Relaxed structures from a DFT study of B on Sn's site in SnO2 (P42/mnm)

They can include metastable forms and reference structures, such as a clean host or a free molecule. Learned potentials proposed many of the starting structures, and made any amorphous part.

A periodic cell (BO96Sn47, atomic moments summing to 0.8 μB), relaxed in r2SCAN:
144
Lattice="-9.5187 -9.5187 0 9.5187 -9.5187 0 0 -9.5187 9.6027" pbc="T T T"
B -0.106 -17.891 0
O 1.25 -17.531 0
O -1.508 -15.613 0
Sn -4.782 -14.246 0
Sn -0.003 -14.22 0
O -3.306 -12.803 0
O 1.466 -12.803 0
O -6.176 -11.011 -0.001
O -1.454 -10.966 0
O 3.309 -10.97 0
O 8.024 -10.934 0
Sn -4.776 -9.525 0
Sn 0.011 -9.523 0
Sn 4.757 -9.51 -0.001
O -3.312 -8.07 0
O 1.469 -8.073 0
O 6.181 -8.023 0
O -6.25 -6.259 0
O -1.455 -6.224 0
O 3.306 -6.214 0
Sn -4.775 -4.783 0
Sn 0.014 -4.773 0
O 1.491 -3.366 0
O -3.313 -3.338 0
O -0.761 -17.949 1.256
Sn 2.356 -16.652 1.615
Sn -2.388 -16.616 1.573
O -3.85 -15.183 1.601
O 0.916 -15.185 1.589
O 3.828 -13.375 1.601
O -5.693 -13.337 1.609
O -0.916 -13.317 1.613
Sn -7.172 -11.883 1.595
Sn -2.387 -11.879 1.607
Sn 2.39 -11.89 1.605
Sn 7.147 -11.92 1.594
O -8.583 -10.483 1.602
O 5.691 -10.451 1.579
O -3.829 -10.417 1.606
O 0.931 -10.441 1.613
O -5.724 -8.596 1.59
O -0.915 -8.601 1.614
O 3.842 -8.594 1.607
Sn -2.374 -7.155 1.604
Sn 2.385 -7.14 1.603
O -3.845 -5.708 1.599
O 0.914 -5.711 1.604
O -0.918 -3.847 1.599
Sn 0.049 -19.077 3.09
O -1.487 -20.44 3.165
O -3.24 -17.618 3.153
O 1.438 -17.568 3.19
O -6.214 -15.729 3.202
O -1.442 -15.738 3.175
O 3.303 -15.738 3.203
Sn -4.766 -14.26 3.201
Sn 0 -14.262 3.201
Sn 4.773 -14.293 3.205
O -8.039 -12.866 3.217
O -3.3 -12.811 3.21
O 1.464 -12.822 3.201
O 6.225 -12.828 3.199
O -6.19 -10.986 3.21
O -1.456 -10.958 3.213
O 3.321 -10.977 3.202
Sn -4.771 -9.514 3.203
Sn 0.009 -9.519 3.236
Sn 4.776 -9.523 3.194
O -3.299 -8.072 3.216
O 1.458 -8.065 3.207
O -1.45 -6.227 3.212
Sn 0.009 -4.769 3.203
O -0.896 -18.126 4.719
Sn -2.372 -21.399 4.791
O -3.829 -19.952 4.795
O 0.93 -19.967 4.777
O -5.671 -18.1 4.79
O 3.848 -18.1 4.812
Sn -2.358 -16.675 4.782
Sn 2.379 -16.656 4.804
O -3.826 -15.219 4.785
O 0.914 -15.213 4.788
O 5.694 -15.22 4.816
O -5.673 -13.356 4.816
O 3.847 -13.356 4.787
O -0.924 -13.344 4.81
O 8.593 -13.345 4.793
Sn -7.135 -11.899 4.794
Sn -2.373 -11.88 4.811
Sn 2.384 -11.9 4.808
O -3.828 -10.432 4.806
O 0.931 -10.449 4.825
Sn -2.358 -7.157 4.82
Sn 2.378 -7.137 4.798
O 0.915 -5.693 4.814
O -0.896 -8.607 4.882
Sn 0 -23.781 6.401
O 1.464 -22.34 6.401
O -1.456 -20.477 6.389
O 3.32 -20.495 6.4
Sn -4.77 -19.032 6.399
Sn 0.008 -19.037 6.366
Sn 4.776 -19.042 6.408
O -3.298 -17.59 6.387
O 1.458 -17.583 6.395
O 6.279 -17.619 6.45
O -6.216 -15.738 6.399
O -1.451 -15.746 6.391
O 3.304 -15.728 6.4
O 8.078 -15.74 6.428
Sn -4.747 -14.292 6.397
Sn 0.009 -14.289 6.4
Sn 4.753 -14.261 6.402
O 1.484 -12.87 6.385
O -3.294 -12.828 6.404
O 6.218 -12.81 6.393
O 3.329 -10.985 6.392
O -1.489 -10.921 6.437
O 1.437 -8.049 6.412
Sn 0.047 -9.557 6.511
O 0.916 -24.703 8.013
O 3.827 -22.894 8.001
O -0.916 -22.836 7.99
Sn -2.387 -21.397 7.996
Sn 2.39 -21.408 7.997
O 0.93 -19.959 7.989
O 5.689 -19.97 8.023
O -3.829 -19.935 7.996
O -5.725 -18.116 8.012
O -0.916 -18.119 7.988
O 3.842 -18.112 7.995
Sn -7.163 -16.652 7.988
Sn -2.374 -16.673 7.998
Sn 2.385 -16.659 8
Sn 7.13 -16.616 8.029
O -3.845 -15.227 8.003
O 0.913 -15.231 7.998
O 5.669 -15.183 8.002
O -0.917 -13.365 8.003
O 3.828 -13.337 7.993
Sn -2.373 -11.919 8.008
Sn 2.348 -11.885 8.008
O 0.935 -10.486 7.996
O 8.758 -17.949 8.348

A periodic cell (BO96Sn47, charge +2, atomic moments summing to 0.9 μB), relaxed in r2SCAN:
144
Lattice="-9.5187 -9.5187 0 9.5187 -9.5187 0 0 -9.5187 9.6027" pbc="T T T"
O -1.418 -15.788 0.042
O 1.473 -12.835 0.008
O -6.206 -10.974 0.004
O 3.329 -10.984 0.006
Sn 0.011 -9.526 0.005
Sn 4.764 -9.523 0.002
O 6.305 -8.116 0.026
Sn 0.001 -4.745 -0.001
O 1.408 -3.238 0
O 8.156 -10.849 0.094
O 8.903 -9.74 0.472
Sn 2.304 -16.745 1.566
Sn -2.527 -16.513 1.581
O 0.918 -15.241 1.573
O -3.912 -15.129 1.577
O -0.94 -13.384 1.596
O 3.851 -13.357 1.591
O -5.721 -13.331 1.597
Sn -7.149 -11.878 1.612
Sn -2.383 -11.893 1.589
Sn 2.388 -11.9 1.604
O 5.694 -10.457 1.597
O -3.838 -10.43 1.598
O 0.938 -10.446 1.594
O -5.738 -8.626 1.587
O -0.922 -8.587 1.586
O 3.874 -8.567 1.594
Sn -2.377 -7.134 1.594
Sn 2.378 -7.127 1.586
O -3.836 -5.669 1.592
O 0.926 -5.658 1.595
O -0.923 -3.799 1.601
Sn 7.089 -11.945 1.656
O -8.454 -10.328 1.718
O -3.209 -17.642 3.134
O -1.397 -15.829 3.136
O -1.466 -20.456 3.186
O 1.339 -17.556 3.193
O 3.264 -15.776 3.162
O -6.213 -15.719 3.182
Sn 0.018 -14.291 3.185
Sn 4.72 -14.314 3.208
Sn -4.794 -14.241 3.202
O -8.073 -12.801 3.226
O -3.317 -12.818 3.183
O 1.466 -12.838 3.194
O 6.191 -12.838 3.242
O -6.196 -10.988 3.236
O -1.449 -10.975 3.18
O 3.313 -10.98 3.202
Sn -4.76 -9.515 3.199
Sn 0.003 -9.511 3.172
Sn 4.762 -9.528 3.194
O 1.464 -8.06 3.179
O -3.321 -8.046 3.191
O -1.464 -6.197 3.195
Sn 0.003 -4.752 3.203
Sn 0.124 -19.194 3.318
O -0.927 -22.854 4.801
Sn -2.392 -21.416 4.827
O -3.834 -19.956 4.801
O -0.9 -18.168 4.787
O -5.646 -18.085 4.777
O 3.822 -18.111 4.799
Sn -2.348 -16.688 4.787
Sn 7.133 -16.65 4.795
Sn 2.371 -16.649 4.798
O -8.592 -15.193 4.798
O -3.813 -15.229 4.756
O 0.927 -15.186 4.803
O 5.66 -15.221 4.806
O -5.671 -13.381 4.825
O -0.942 -13.378 4.775
O 3.808 -13.372 4.809
Sn -7.096 -11.935 4.836
Sn -2.376 -11.896 4.765
Sn 2.377 -11.902 4.805
O 0.919 -10.451 4.764
O -3.821 -10.43 4.802
O -0.937 -8.591 4.764
Sn 2.388 -7.128 4.772
O 0.979 -20.008 4.92
Sn -0.005 -9.519 6.326
O 1.466 -8.074 6.34
Sn 0 -23.79 6.398
O 1.481 -22.366 6.427
O -1.451 -20.494 6.41
O 3.353 -20.515 6.43
Sn -4.765 -19.023 6.399
Sn 4.771 -19.027 6.4
O -3.289 -17.582 6.39
O 1.45 -17.579 6.4
O 6.271 -17.61 6.426
O -6.207 -15.747 6.391
O -1.445 -15.738 6.388
O 3.301 -15.736 6.401
O 8.071 -15.739 6.401
Sn -4.737 -14.326 6.396
Sn -0.005 -14.259 6.398
Sn 4.755 -14.284 6.411
O -3.308 -12.844 6.356
O 6.204 -12.827 6.412
O 1.385 -12.73 6.43
O -1.449 -10.979 6.388
O 3.253 -10.924 6.406
Sn 0.001 -19.037 6.452
Sn -2.413 -11.924 7.93
O 0.908 -24.736 7.996
O -0.938 -22.89 8.009
O 3.861 -22.892 8.007
Sn -2.386 -21.415 8.004
Sn 2.398 -21.428 8.016
O -3.837 -19.952 7.991
O 0.943 -19.969 8.022
O 5.742 -19.939 8.015
O -5.706 -18.115 8.003
O -0.921 -18.11 8.021
O 3.865 -18.102 8.009
O 8.777 -18.072 8.004
Sn -7.172 -16.678 7.963
Sn -2.368 -16.662 8.001
Sn 2.375 -16.651 7.996
Sn 7.186 -16.664 8.009
O -3.822 -15.206 8.014
O 0.918 -15.178 7.995
O 5.688 -15.209 8.027
O -0.932 -13.313 8.01
O 3.786 -13.319 7.969
Sn 2.331 -11.814 8.025
O 0.871 -10.228 8.086
B 0.286 -9.155 8.918
O -8.283 -17.705 9.47
Sn 0.013 -23.791 9.596
O -3.322 -22.33 9.598
O -1.45 -20.499 9.599
Sn -4.755 -19.036 9.595
O -3.313 -17.57 9.601
O 1.464 -17.581 9.596
O -6.279 -15.805 9.596
O -1.458 -15.714 9.599
O 3.294 -15.716 9.59
Sn -4.782 -14.309 9.602
Sn 4.694 -14.212 9.565
O -3.253 -12.776 9.587

A periodic cell (BO48Sn23, charge +3), relaxed in r2SCAN:
72
Lattice="9.5187 0 0 0 9.5187 0 0 0 9.6027" pbc="T T T"
O 8.489 0.892 1.247
O 0.827 8.555 1.268
O 3.776 0.923 1.567
Sn 7.07 2.478 1.566
O 0.932 3.749 1.563
O 5.628 3.89 1.587
O 3.83 5.672 1.604
O 8.632 5.677 1.594
Sn 2.403 7.138 1.57
Sn 7.197 7.161 1.592
O 5.744 8.634 1.57
Sn 2.535 2.52 1.698
O 1.462 1.437 3.095
Sn 0.063 9.494 3.123
O 6.266 1.44 3.157
O 8.105 3.263 3.157
Sn 0.017 4.752 3.192
Sn 4.814 4.829 3.221
O 1.451 6.244 3.171
O 6.271 6.27 3.185
O 3.252 8.127 3.155
O 8.119 8.124 3.155
Sn 4.782 9.515 3.182
O 3.35 3.351 3.291
O 3.839 0.924 4.788
O 8.676 0.925 4.789
Sn 2.351 2.329 4.786
Sn 7.185 2.359 4.788
O 0.925 3.797 4.789
O 5.76 3.874 4.79
O 8.621 5.697 4.79
O 3.891 5.771 4.788
Sn 2.388 7.156 4.788
Sn 7.192 7.179 4.79
O 0.96 8.625 4.788
O 5.708 8.605 4.787
O 3.349 3.351 6.283
O 6.271 1.437 6.423
O 8.106 3.259 6.423
Sn 0.016 4.752 6.388
Sn 4.814 4.831 6.357
O 1.452 6.241 6.407
O 6.271 6.272 6.395
O 3.252 8.126 6.424
O 8.12 8.126 6.424
Sn 4.782 9.512 6.393
O 1.462 1.437 6.481
Sn 0.065 9.494 6.452
Sn 2.537 2.52 7.878
O 3.779 0.924 8.007
Sn 7.069 2.477 8.017
O 0.931 3.746 8.014
O 5.624 3.885 7.99
O 3.829 5.673 7.973
O 8.633 5.681 7.984
Sn 2.4 7.138 8.011
Sn 7.199 7.165 7.987
O 5.745 8.636 8.007
O 8.467 0.87 8.347
O 0.821 8.553 8.312
Sn 4.782 0.014 9.59
O 9.267 0.86 9.59
O 6.095 1.583 9.594
O 3.264 3.272 9.589
O 8.017 3.383 9.591
Sn 0.018 4.753 9.589
Sn 4.78 4.862 9.589
O 1.507 6.157 9.591
O 6.274 6.292 9.589
O 3.366 8.038 9.59
O 8.343 7.991 9.594
B 0.12 8.545 9.591

A periodic cell (BO48Sn23, charge +2, atomic moments summing to 0.9 μB), relaxed in r2SCAN:
72
Lattice="9.5187 0 0 0 9.5187 0 0 0 9.6027" pbc="T T T"
B 8.763 0.077 0.036
O 1.323 1.363 0.049
O 6.129 1.494 0.03
O 3.29 3.242 0.008
O 8.047 3.307 0.029
Sn 9.511 4.751 0.018
O 1.447 6.231 0.048
O 6.288 6.25 0.008
O 3.313 8.027 0.036
O 8.186 8.246 0.048
Sn 4.742 9.507 0.017
O 0.848 0.044 0.164
O 8.516 0.739 1.383
O 3.801 0.899 1.618
Sn 7.135 2.348 1.603
Sn 2.418 2.393 1.642
O 0.944 3.815 1.605
O 5.714 3.812 1.63
O 3.91 5.58 1.595
O 8.595 5.685 1.612
Sn 2.525 6.982 1.585
Sn 7.172 7.173 1.606
O 5.692 8.595 1.613
O 1.406 6.278 3.146
O 3.228 8.093 3.141
O 1.402 1.407 3.156
O 6.258 1.415 3.226
O 8.133 3.188 3.203
O 3.322 3.269 3.24
Sn 4.808 4.736 3.232
Sn 9.509 4.741 3.206
O 6.246 6.231 3.201
O 8.137 8.068 3.192
Sn 4.757 9.511 3.212
Sn 9.37 0.13 3.285
O 3.809 0.889 4.815
Sn 2.364 2.348 4.819
O 0.936 3.82 4.793
O 5.72 3.861 4.833
O 8.589 5.648 4.815
O 3.832 5.699 4.771
Sn 7.146 7.118 4.824
Sn 2.34 7.169 4.793
O 0.895 8.649 4.791
O 5.693 8.579 4.791
O 8.557 0.944 4.919
Sn 7.117 2.392 4.852
O 6.217 1.429 6.446
O 1.399 1.481 6.448
O 3.326 3.297 6.383
Sn 0.015 4.732 6.421
Sn 4.753 4.8 6.41
O 1.478 6.176 6.387
O 6.229 6.231 6.437
O 3.342 8.011 6.391
O 8.057 8.095 6.409
Sn 4.769 9.482 6.414
O 8.112 3.235 6.467
Sn 0 9.51 6.515
O 0.939 8.461 7.92
O 3.774 0.863 8.014
Sn 2.424 2.394 7.971
O 0.946 3.815 8.046
O 5.699 3.818 7.986
O 8.631 5.705 8.02
Sn 2.408 7.101 8.006
Sn 7.197 7.181 8.02
O 5.704 8.599 8.04
Sn 7.144 2.338 8.051
O 3.843 5.645 8.054
O 8.519 0.769 8.35
Sn 4.853 4.708 9.594

A periodic cell (BO48Sn23, charge +3), relaxed in HSE06:
72
Lattice="9.5187 0 0 0 9.5187 0 0 0 9.6027" pbc="T T T"
Sn 4.763 0.012 0.021
Sn 9.515 4.785 0.022
O 1.418 6.285 0.014
O 6.256 6.288 0.017
O 3.276 8.092 0.043
O 6.312 1.414 0.064
O 8.092 3.265 0.074
O 8.325 8.079 0.239
O 9.118 9.126 0.633
O 0.641 8.703 1.544
O 3.815 0.946 1.596
Sn 2.333 2.358 1.579
Sn 6.985 2.543 1.616
O 0.922 3.837 1.598
O 5.601 3.926 1.602
O 3.834 5.688 1.609
O 8.554 5.662 1.634
Sn 2.407 7.094 1.596
O 5.667 8.594 1.623
Sn 7.082 7.102 1.687
Sn 4.738 0.013 3.209
O 1.355 1.432 3.151
O 6.281 1.426 3.166
O 8.102 3.219 3.175
O 3.254 3.281 3.183
Sn 4.692 4.761 3.241
Sn 9.514 4.763 3.213
O 1.403 6.297 3.192
O 3.18 8.14 3.183
O 8.029 8.126 3.221
O 6.175 6.212 3.256
Sn 0.045 9.433 3.377
O 8.584 0.91 4.827
O 3.847 0.958 4.8
Sn 2.359 2.391 4.793
Sn 7.135 2.384 4.827
O 5.662 3.812 4.799
O 0.926 3.873 4.806
O 3.806 5.672 4.828
O 8.571 5.687 4.809
Sn 2.393 7.128 4.839
Sn 7.113 7.148 4.827
O 5.653 8.602 4.812
O 0.931 8.564 4.902
Sn 4.766 0.026 6.42
Sn 9.487 0.009 6.426
O 1.438 1.473 6.372
O 3.296 3.31 6.393
O 8.082 3.285 6.434
Sn 4.754 4.733 6.426
Sn 9.513 4.786 6.419
O 6.186 6.203 6.394
O 3.295 8.094 6.434
O 8.05 8.069 6.444
O 6.299 1.421 6.461
O 1.411 6.296 6.461
O 3.853 0.942 8.025
Sn 2.373 2.399 7.964
O 0.902 3.856 8.021
O 3.826 5.714 8.011
O 8.57 5.709 8.039
Sn 7.085 7.099 7.961
Sn 2.364 7.211 8.033
O 5.728 8.618 8.045
O 8.809 0.929 8.142
Sn 7.193 2.379 8.052
O 5.694 3.841 8.053
O 0.952 8.844 8.111
B 0.428 0.42 8.888
O 1.315 1.342 9.488
O 3.241 3.273 9.6
Sn 4.701 4.788 9.583

A periodic cell (BO48Sn23, charge +2, net moment 1 μB), relaxed in HSE06:
72
Lattice="9.5187 0 0 0 9.5187 0 0 0 9.6027" pbc="T T T"
Sn 4.757 0.006 0.023
O 3.213 3.249 0.006
Sn 0.014 4.79 0.02
O 1.438 6.265 0.028
O 6.258 6.297 0.013
O 3.322 8.066 0.034
O 6.29 1.435 0.053
O 8.082 3.284 0.066
O 8.175 8.26 0.13
O 8.86 9.32 0.463
O 3.81 0.924 1.609
Sn 2.307 2.323 1.587
Sn 6.975 2.557 1.605
O 0.903 3.823 1.598
O 5.588 3.94 1.594
O 3.807 5.712 1.615
O 8.584 5.711 1.62
O 5.691 8.61 1.62
Sn 7.074 7.102 1.688
Sn 2.37 7.175 1.655
O 1.013 8.612 1.743
Sn 4.754 0 3.223
O 6.273 1.439 3.15
O 1.361 1.475 3.186
O 3.255 3.284 3.177
O 8.087 3.256 3.159
Sn 0.019 4.77 3.217
Sn 4.671 4.773 3.24
O 8.038 8.101 3.199
O 1.483 6.201 3.264
O 6.17 6.208 3.255
O 3.345 8.035 3.281
Sn 0.149 9.346 3.3
O 8.611 0.873 4.747
O 3.857 0.958 4.805
Sn 2.368 2.397 4.795
Sn 7.16 2.365 4.802
O 5.667 3.795 4.79
O 0.91 3.855 4.825
O 8.577 5.69 4.806
Sn 7.124 7.15 4.815
O 5.697 8.628 4.833
O 3.819 5.636 4.867
Sn 2.422 7.105 4.876
O 0.961 8.538 4.917
Sn 4.764 0.032 6.425
Sn 9.49 0.011 6.384
O 6.291 1.437 6.443
O 1.451 1.457 6.361
O 3.292 3.288 6.418
O 8.066 3.304 6.413
Sn 4.765 4.7 6.434
Sn 9.512 4.79 6.419
O 6.188 6.19 6.381
O 8.05 8.062 6.429
O 1.419 6.283 6.489
O 3.303 8.09 6.469
Sn 7.072 7.095 7.941
O 3.846 0.94 8.032
O 8.784 0.992 8.036
Sn 2.333 2.364 7.978
Sn 7.187 2.39 8.037
O 0.887 3.847 8.016
O 3.821 5.706 8.005
O 8.57 5.719 8.043
O 5.739 8.633 8.038
O 5.687 3.844 8.073
Sn 2.344 7.222 8.067
O 0.869 8.833 8.117
B 0.301 0.393 8.923
O 1.241 1.34 9.482
Sn 4.653 4.802 9.596

A periodic cell (BO48Sn23, charge +1, net moment 2 μB), relaxed in HSE06:
72
Lattice="9.5187 0 0 0 9.5187 0 0 0 9.6027" pbc="T T T"
O 3.256 3.251 0.002
Sn 4.743 4.73 0.006
O 1.344 1.355 0.167
B 0.51 0.515 0.874
O 8.858 0.962 1.517
Sn 7.158 7.164 1.524
O 0.964 8.863 1.512
O 3.833 0.928 1.596
Sn 7.174 2.379 1.559
O 0.932 3.843 1.595
O 5.656 3.793 1.591
O 3.79 5.65 1.586
O 8.585 5.661 1.585
Sn 2.382 7.173 1.555
O 5.658 8.589 1.588
Sn 2.419 2.422 1.666
O 6.291 1.405 3.146
O 1.402 6.296 3.144
O 1.455 1.459 3.243
O 3.316 3.314 3.242
O 8.077 3.271 3.171
Sn 4.774 4.78 3.176
Sn 9.511 4.766 3.183
O 6.226 6.23 3.156
O 3.269 8.075 3.17
O 8.068 8.066 3.172
Sn 4.762 9.513 3.184
Sn 9.499 9.493 3.255
O 3.834 0.917 4.792
O 8.579 0.918 4.8
Sn 2.369 2.372 4.822
Sn 7.124 2.376 4.774
O 0.919 3.839 4.791
O 5.686 3.836 4.778
O 3.834 5.68 4.779
O 8.585 5.666 4.786
Sn 2.374 7.124 4.776
Sn 7.122 7.122 4.775
O 0.918 8.582 4.803
O 5.671 8.589 4.785
O 6.189 1.46 6.381
O 3.28 3.277 6.407
O 8.067 3.257 6.393
Sn 4.752 4.743 6.37
Sn 9.51 4.74 6.39
O 1.462 6.189 6.384
O 6.207 6.209 6.389
O 8.056 8.046 6.394
O 3.276 8.053 6.389
Sn 4.74 9.509 6.388
Sn 9.474 9.487 6.369
O 1.41 1.422 6.455
O 1.022 8.611 7.933
O 3.784 0.906 8.016
O 8.561 0.935 7.97
Sn 2.36 2.36 8.013
Sn 7.062 2.416 7.984
O 0.912 3.791 8.019
O 5.625 3.817 7.985
O 3.826 5.612 7.986
O 8.594 5.639 7.972
Sn 2.437 7.05 7.979
Sn 7.118 7.121 8.011
O 5.644 8.6 7.973
O 8.018 8.019 9.527
O 6.235 1.443 9.593
O 8.05 3.297 9.567
Sn 9.506 4.77 9.593
O 6.166 6.165 9.588
O 1.432 6.253 9.584
O 3.311 8.039 9.568
Sn 4.764 9.509 9.595

A periodic cell (BO48Sn23, charge -1), relaxed in HSE06:
72
Lattice="9.5187 0 0 0 9.5187 0 0 0 9.6027" pbc="T T T"
B 9.401 1.134 -0.001
O 1.239 1.501 0
O 6.163 1.492 0
O 3.246 3.242 0
O 7.992 3.412 0
Sn 4.7 4.756 0
Sn 9.509 4.819 0
O 1.491 6.179 0
O 6.15 6.154 0
O 3.343 8.016 0
O 7.977 7.998 0
Sn 4.738 9.505 0
O 8.752 1.083 1.254
O 3.784 0.917 1.598
Sn 2.339 2.374 1.62
Sn 7.131 2.399 1.576
O 0.898 3.827 1.591
O 5.637 3.806 1.605
O 3.799 5.65 1.617
O 8.595 5.673 1.629
Sn 2.352 7.164 1.606
Sn 7.139 7.157 1.558
O 5.651 8.615 1.604
O 1.006 8.575 1.7
Sn 0.072 9.444 3.147
O 6.272 1.412 3.169
O 1.423 1.483 3.211
O 3.294 3.293 3.205
O 8.074 3.266 3.19
Sn -0.001 4.757 3.203
Sn 4.772 4.759 3.202
O 1.489 6.157 3.224
O 6.229 6.227 3.195
O 3.364 8.009 3.23
O 8.027 8.117 3.183
Sn 4.751 9.507 3.198
O 3.847 0.937 4.801
O 8.649 0.879 4.802
Sn 7.18 2.325 4.801
Sn 2.372 2.388 4.802
O 0.892 3.816 4.802
O 5.704 3.796 4.802
O 3.862 5.648 4.801
O 8.585 5.688 4.802
Sn 2.395 7.111 4.802
Sn 7.143 7.167 4.802
O 0.952 8.565 4.802
O 5.697 8.626 4.802
O 6.273 1.412 6.434
O 1.423 1.483 6.393
O 3.294 3.293 6.398
O 8.074 3.265 6.414
Sn -0.001 4.757 6.401
Sn 4.771 4.759 6.402
O 1.489 6.157 6.379
O 6.229 6.227 6.409
O 3.364 8.01 6.374
O 8.027 8.117 6.421
Sn 4.751 9.507 6.405
Sn 0.072 9.445 6.457
O 1.004 8.575 7.905
O 3.785 0.917 8.005
Sn 2.34 2.374 7.983
Sn 7.13 2.399 8.028
O 0.899 3.828 8.013
O 5.637 3.807 7.999
O 3.799 5.65 7.986
O 8.595 5.673 7.974
Sn 2.352 7.165 7.998
Sn 7.139 7.157 8.045
O 5.651 8.615 8
O 8.752 1.082 8.348

A periodic cell (BO48Sn23, net moment 1 μB), relaxed in HSE06:
72
Lattice="9.5187 0 0 0 9.5187 0 0 0 9.6027" pbc="T T T"
B 9.405 1.15 0
O 6.17 1.488 -0.001
O 3.247 3.24 -0.001
Sn 0.01 4.798 -0.001
Sn 4.701 4.759 -0.001
O 6.2 6.198 0
O 3.344 8.021 0
O 8.008 8.114 0
Sn 4.728 9.516 -0.001
O 8.754 1.088 1.249
O 3.795 0.909 1.598
Sn 2.339 2.369 1.617
Sn 7.131 2.405 1.573
O 0.893 3.828 1.595
O 5.648 3.829 1.596
O 3.821 5.667 1.61
O 8.605 5.72 1.604
Sn 7.092 7.096 1.629
Sn 2.347 7.168 1.604
O 5.703 8.612 1.578
O 0.941 8.535 1.669
Sn 0.073 9.438 3.145
O 6.282 1.411 3.163
O 1.427 1.465 3.201
O 3.283 3.281 3.201
O 8.069 3.286 3.184
Sn 4.746 4.734 3.206
Sn 0.007 4.764 3.204
O 1.499 6.156 3.222
O 6.212 6.199 3.227
O 3.362 8.024 3.218
O 8.011 8.107 3.173
Sn 4.762 9.513 3.196
O 3.855 0.936 4.801
O 8.645 0.871 4.801
Sn 7.184 2.332 4.8
Sn 2.363 2.37 4.801
O 0.89 3.809 4.8
O 5.687 3.778 4.801
O 3.852 5.643 4.8
O 8.592 5.698 4.801
Sn 2.401 7.117 4.801
Sn 7.149 7.17 4.801
O 0.943 8.556 4.803
O 5.7 8.618 4.801
O 6.282 1.411 6.437
O 1.426 1.468 6.399
O 3.283 3.282 6.4
O 8.069 3.286 6.416
Sn 4.746 4.734 6.395
Sn 0.008 4.763 6.397
O 1.498 6.156 6.38
O 6.211 6.2 6.375
O 3.368 8.02 6.384
O 8.012 8.107 6.43
Sn 4.763 9.512 6.405
Sn 0.07 9.441 6.462
O 0.949 8.541 7.933
O 3.796 0.908 8.002
Sn 2.34 2.368 7.983
Sn 7.131 2.405 8.027
O 0.894 3.829 8.007
O 5.648 3.829 8.005
O 3.821 5.667 7.991
O 8.605 5.72 7.997
Sn 7.092 7.096 7.973
Sn 2.348 7.168 7.997
O 5.705 8.613 8.025
O 8.752 1.085 8.346
O 1.244 1.504 9.601
O 7.995 3.422 9.601
O 1.496 6.173 9.602

A periodic cell (BO48Sn23, charge +1), relaxed in HSE06:
72
Lattice="9.5187 0 0 0 9.5187 0 0 0 9.6027" pbc="T T T"
O 6.117 1.509 0.026
O 3.286 3.237 0.004
O 8.037 3.32 0.04
Sn 9.516 4.754 0.018
O 1.469 6.216 0.039
O 6.307 6.264 0.001
O 3.325 8.012 0.018
Sn 4.741 9.508 0.015
B 8.848 0.097 0.084
O 1.344 1.394 0.123
O 8.203 8.262 0.075
O 0.83 0.059 0.368
O 8.432 0.774 1.455
O 3.814 0.902 1.62
Sn 2.399 2.385 1.64
Sn 7.114 2.358 1.615
O 0.941 3.839 1.616
O 5.707 3.824 1.621
O 3.927 5.581 1.591
O 8.603 5.694 1.607
Sn 2.54 6.976 1.562
Sn 7.186 7.193 1.6
O 5.69 8.601 1.613
O 1.434 6.263 3.127
O 3.252 8.069 3.124
Sn 4.753 -0.001 3.208
O 1.406 1.427 3.179
O 6.225 1.45 3.245
O 8.099 3.222 3.214
O 3.322 3.265 3.235
Sn 4.821 4.728 3.234
Sn 9.507 4.75 3.202
O 6.261 6.228 3.193
O 8.133 8.072 3.194
Sn 9.373 0.144 3.251
O 0.901 8.635 4.724
O 3.812 0.889 4.816
Sn 2.373 2.36 4.827
O 0.914 3.804 4.782
O 5.718 3.85 4.844
O 3.86 5.684 4.762
O 8.602 5.659 4.815
Sn 7.138 7.119 4.818
Sn 2.35 7.156 4.771
O 5.689 8.588 4.779
O 8.575 0.934 4.903
Sn 7.131 2.384 4.863
O 1.551 6.087 6.334
O 1.403 1.477 6.434
O 3.31 3.285 6.412
Sn 0.029 4.729 6.416
Sn 4.751 4.792 6.417
O 6.236 6.232 6.438
O 3.37 7.99 6.354
O 8.012 8.118 6.389
Sn 4.774 9.477 6.41
O 6.235 1.424 6.456
O 8.112 3.235 6.474
Sn 0.042 9.461 6.49
O 0.924 8.36 7.767
O 3.783 0.854 8.006
Sn 2.385 2.346 8
O 0.928 3.8 8.049
O 5.711 3.821 7.992
O 3.851 5.656 8.047
O 8.647 5.709 8.011
Sn 2.376 7.117 7.969
Sn 7.224 7.202 8.023
O 5.711 8.609 8.038
Sn 7.171 2.318 8.068
O 8.57 0.78 8.39
Sn 4.848 4.712 9.582
